Crystal record: SrGeCrNbO6 (F-43m)

This crystal was modelled from SrSnCrNbO6 (F-43m) by replacing Sn by Ge.

Structure relaxed by PBE in the program VASP. Also run on that structure: local-orbital PBE+U (SIESTA; U = 3.5 eV on Cr 3d) and r2SCAN (VASP). Relaxed separately: the machine-learned potential MACE-MPA-0.

Computing times, on virtual CPUs of a shared server
Method | k-points | One run
PBE (VASP) | 6×6×6 | not given
PBE+U (SIESTA) | 6×6×6 | 4.8 min on 4 CPUs
r2SCAN (VASP) | 6×6×6 | not given
MACE-MPA-0 | n/a | under 1 s on 1 CPU
One run is the wall time to compute the 10-atom cell from scratch, at fixed geometry with those k-points, plus any analysis of its bands, orbitals and charges, which differs between methods.

A machine-learned potential finds that this structure, once disturbed, distorts and gains at least 137 meV per atom. The spins were started parallel, and another order may lie lower.

The crystal is cubic (F-43m). Its primitive cell in extended XYZ format, in Å:
10
Lattice="0 3.9393 3.9393 3.9393 0 3.9393 3.9393 3.9393 0" pbc="T T T"
O 1.957 3.939 3.939
O 5.921 3.939 3.939
O 3.939 1.957 3.939
O 3.939 5.921 3.939
O 3.939 3.939 1.957
O 3.939 3.939 5.921
Cr 0 0 0
Sr 1.97 1.97 1.97
Nb 3.939 3.939 3.939
Ge 5.909 5.909 5.909

Nb has 6 O at 1.98 Å; Cr has 6 O at 1.96 Å.

Property | Method and value
Band gap (eV) | PBE gives 0.46, PBE+U gives 1.66, r2SCAN gives 1.14
Formation energy (eV/atom) | PBE gives −2.191
Spin moment per atom (μB) | PBE gives 0.30, PBE+U gives 0.30, r2SCAN gives 0.30
Volume per atom (Å³) | PBE gives 12.23, MACE-MPA-0 gives 12.72
Harmonic-mean electron mass (m_e) | PBE gives 0.401

In PBE the valence edge is mainly Cr d.

At 0 K, MACE-MPA-0 finds it unstable, with imaginary vibration at the zone centre (down to 209i cm⁻¹).